Computed properties of InBN2 (Pmn21)

The starting structure is that of InN (P6_3mc), with 1/2 of the In replaced by B in one ordered arrangement.

Method
PBEsol: plane-wave DFT (ABINIT), gave the structure
G0W0@PBE: many-body GW (VASP), at the PBEsol geometry
MACE-MPA-0+D3(BJ): machine-learned potential, relaxed for itself

Computing times, on virtual CPUs of a shared server
Method | k-points | One run
PBEsol (ABINIT) | 8×5×5 | 2.1 min on 4 CPUs
r2SCAN+rVV10 (VASP) | 8×5×5 | not given
PBE0@PBE (GPAW) | 5×3×3 | not given
G0W0@PBE (VASP) | 4×2×3 | not given
MACE-MPA-0+D3(BJ) | n/a | under 1 s on 1 CPU
One run is the wall time to compute the 8-atom cell from scratch, at fixed geometry with those k-points, plus any analysis of its bands, orbitals and charges, which differs between methods.

A machine-learned potential finds that this structure, once disturbed, distorts and gains at least 417 meV per atom. The G0W0@PBE gap is rough, as its k-mesh is coarse.

Structure
Orthorhombic, Pmn21 (No. 31), with a = 2.966 Å, b = 5.655 Å, c = 4.679 Å
B 2a (0, 0.415, 0.496)
N 2a (0, 0.475, 0.841), 2a (0, 0.151, 0.439)
In 2a (0, 0.119, 0.984)

In has 4 N at 2.12 to 2.14 Å; B has 4 N at 1.52 to 1.77 Å.

Stability
At 0 K, MACE-MPA-0+D3(BJ) finds no imaginary vibration in a supercell of 32 atoms.

Properties
Band gap (eV): PBEsol gives 1.11, G0W0@PBE gives 1.95
Formation energy (eV/atom): PBEsol gives −0.161, MACE-MPA-0+D3(BJ) gives −0.203
Volume per atom (Å³): PBEsol gives 9.81, MACE-MPA-0+D3(BJ) gives 9.52
Bulk modulus (GPa): MACE-MPA-0+D3(BJ) gives 204

In PBEsol the valence edge is mainly N p; the conduction edge is mainly N s, N p and In s. The hybrid PBE0@PBE in the program GPAW disagrees on the band gap, giving 2.88 eV. Local-orbital LDA in the program CP2K disagrees on the formation energy, giving −0.361 eV/atom.